Relaxed structures: TaSnS4

One point defect at a time was put into TaSnS4: Sn-on-S antisite (next to 3 Ta); Sn vacancy; H interstitial. The perfect cell has 24 atoms. Its lattice was held, and the atoms relaxed.

TaSnS4 (P-3m1), relaxed in r2SCAN+D3(BJ) (VASP):
{"group": "P-3m1", "cell": {"a": 3.518, "c": 11.82}, "sites": [["S", "2d", "1/3", "2/3", 0.3722], ["S", "2d", "1/3", "2/3", 0.8775], ["Sn", "1b", 0, 0, 0.5], ["Ta", "1a", 0, 0, 0]]}

A neutral Sn-on-S antisite (next to 3 Ta) in TaSnS4 (P-3m1), 24-atom cell, relaxed in r2SCAN+D3(BJ) (VASP):
{"group": "P3m1", "cell": {"a": 7.036, "c": 11.82}, "sites": [["S", "1a", 0, 0, 0.6159], ["S", "1c", "2/3", "1/3", 0.3613], ["S", "1c", "2/3", "1/3", 0.8566], ["S", "3d", 0.0069, 0.5034, 0.1291], ["S", "3d", 0.162, 0.3239, 0.89], ["S", "3d", 0.1651, 0.3302, 0.3539], ["S", "3d", 0.5071, 0.0142, 0.6231], ["Sn", "1a", 0, 0, 0.2106], ["Sn", "1b", "1/3", "2/3", 0.5111], ["Sn", "3d", 0.3345, 0.1673, 0.489], ["Ta", "1b", "1/3", "2/3", 0.9936], ["Ta", "3d", 0.3914, 0.1957, 0.9986]]}

A neutral Sn-on-S antisite (next to 3 Ta) in TaSnS4 (P-3m1), 24-atom cell, relaxed in PBE+D3(BJ) (VASP):
{"group": "P3m1", "cell": {"a": 7.005, "c": 11.556}, "sites": [["S", "1a", 0, 0, 0.6236], ["S", "1c", "2/3", "1/3", 0.3589], ["S", "1c", "2/3", "1/3", 0.8663], ["S", "3d", 0.0058, 0.5029, 0.1324], ["S", "3d", 0.1635, 0.327, 0.881], ["S", "3d", 0.1661, 0.3322, 0.354], ["S", "3d", 0.5043, 0.0086, 0.6278], ["Sn", "1a", 0, 0, 0.186], ["Sn", "1b", "1/3", "2/3", 0.5036], ["Sn", "3d", 0.3339, 0.1669, 0.4912], ["Ta", "1b", "1/3", "2/3", 0.9999], ["Ta", "3d", 0.366, 0.183, 0.0009]]}

A neutral Sn vacancy in TaSnS4 (P-3m1), 24-atom cell, relaxed in r2SCAN+D3(BJ) (VASP):
{"group": "P-3m1", "cell": {"a": 7.036, "c": 11.82}, "sites": [["S", "2d", "1/3", "2/3", 0.3705], ["S", "2d", "1/3", "2/3", 0.8775], ["S", "6i", 0.1665, 0.3331, 0.123], ["S", "6i", 0.1683, 0.3366, 0.6284], ["Sn", "3f", 0, 0.5, 0.5], ["Ta", "1a", 0, 0, 0], ["Ta", "3e", 0, 0.5, 0]]}

A neutral Sn vacancy in TaSnS4 (P-3m1), 24-atom cell, relaxed in PBE+D3(BJ) (VASP):
{"group": "P-3m1", "cell": {"a": 7.005, "c": 11.556}, "sites": [["S", "2d", "1/3", "2/3", 0.3654], ["S", "2d", "1/3", "2/3", 0.8729], ["S", "6i", 0.1649, 0.3299, 0.632], ["S", "6i", 0.1665, 0.333, 0.1275], ["Sn", "3f", 0, 0.5, 0.5], ["Ta", "1a", 0, 0, 0], ["Ta", "3e", 0, 0.5, 0]]}

A neutral H interstitial in TaSnS4 (P-3m1), 24-atom cell, relaxed in r2SCAN+D3(BJ) (VASP):
{"group": "P3m1", "cell": {"a": 7.036, "c": 11.82}, "sites": [["H", "1b", "1/3", "2/3", 0.1675], ["S", "1a", 0, 0, 0.1205], ["S", "1a", 0, 0, 0.6304], ["S", "1c", "2/3", "1/3", 0.3751], ["S", "1c", "2/3", "1/3", 0.8768], ["S", "3d", 0.0006, 0.5003, 0.6301], ["S", "3d", 0.1666, 0.3331, 0.3743], ["S", "3d", 0.1708, 0.3415, 0.8837], ["S", "3d", 0.5111, 0.0221, 0.1268], ["Sn", "1b", "1/3", "2/3", 0.5021], ["Sn", "3d", 0.3334, 0.1667, 0.5026], ["Ta", "1b", "1/3", "2/3", 0.0211], ["Ta", "3d", 0.3362, 0.1681, 0.0003]]}

A neutral H interstitial in TaSnS4 (P-3m1), 24-atom cell, relaxed in PBE+D3(BJ) (VASP):
{"group": "P3m1", "cell": {"a": 7.005, "c": 11.556}, "sites": [["H", "1b", "1/3", "2/3", 0.1685], ["S", "1a", 0, 0, 0.1256], ["S", "1a", 0, 0, 0.6356], ["S", "1c", "2/3", "1/3", 0.3703], ["S", "1c", "2/3", "1/3", 0.8733], ["S", "3d", 0.0006, 0.5003, 0.6353], ["S", "3d", 0.1665, 0.3331, 0.3695], ["S", "3d", 0.1698, 0.3395, 0.8785], ["S", "3d", 0.51, 0.0201, 0.131], ["Sn", "1b", "1/3", "2/3", 0.5022], ["Sn", "3d", 0.3334, 0.1667, 0.5028], ["Ta", "1b", "1/3", "2/3", 0.0169], ["Ta", "3d", 0.336, 0.168, 0.001]]}
